Relaxed structures: GaP

Films of GaP with (11-20) faces were cut to different thicknesses. Each has the bulk's composition, and bare surfaces. The in-plane lattice was held at the bulk's, and all atoms relaxed.

The (11-20) surface of GaP (R-3m), 3.9 Å film, relaxed in PBE (VASP):
8
Lattice="6.8125 0 0 -2.2127 6.3503 0 0 0 14.9412" pbc="T T F"
P 4.679 2.766 6.189
P -0.079 3.584 6.189
Ga 4.451 0.658 7.189
Ga 0.149 5.693 7.189
Ga 1.255 2.518 7.752
Ga 3.345 3.833 7.752
P 1.028 0.409 8.753
P 3.572 5.941 8.753

The (11-20) surface of GaP (R-3m), 5.8 Å film, relaxed in PBE (VASP):
12
Lattice="6.8125 0 0 -2.2127 6.3503 0 0 0 16.8825" pbc="T T F"
P 4.609 2.959 6.289
P -0.009 3.392 6.289
Ga 4.414 0.722 6.827
Ga 0.186 5.628 6.827
P 1.004 0.424 8.441
Ga 1.073 2.932 8.441
Ga 3.527 3.419 8.441
P 3.596 5.926 8.441
Ga 4.414 0.722 10.056
Ga 0.186 5.628 10.056
P 4.609 2.959 10.594
P -0.009 3.392 10.594

The (11-20) surface of GaP (R-3m), 7.8 Å film, relaxed in PBE (VASP):
16
Lattice="6.8125 0 0 -2.2127 6.3503 0 0 0 18.8237" pbc="T T F"
P 4.617 2.931 6.277
P -0.017 3.42 6.277
Ga 4.405 0.727 6.947
Ga 0.194 5.623 6.947
Ga 1.106 2.828 8.322
Ga 3.494 3.522 8.322
P 1.024 0.395 8.496
P 3.576 5.955 8.496
P 4.682 2.78 10.328
P -0.082 3.57 10.328
Ga 4.6 0.347 10.502
Ga 0 6.004 10.502
Ga 1.301 2.448 11.877
Ga 3.299 3.902 11.877
P 1.089 0.245 12.547
P 3.511 6.106 12.547
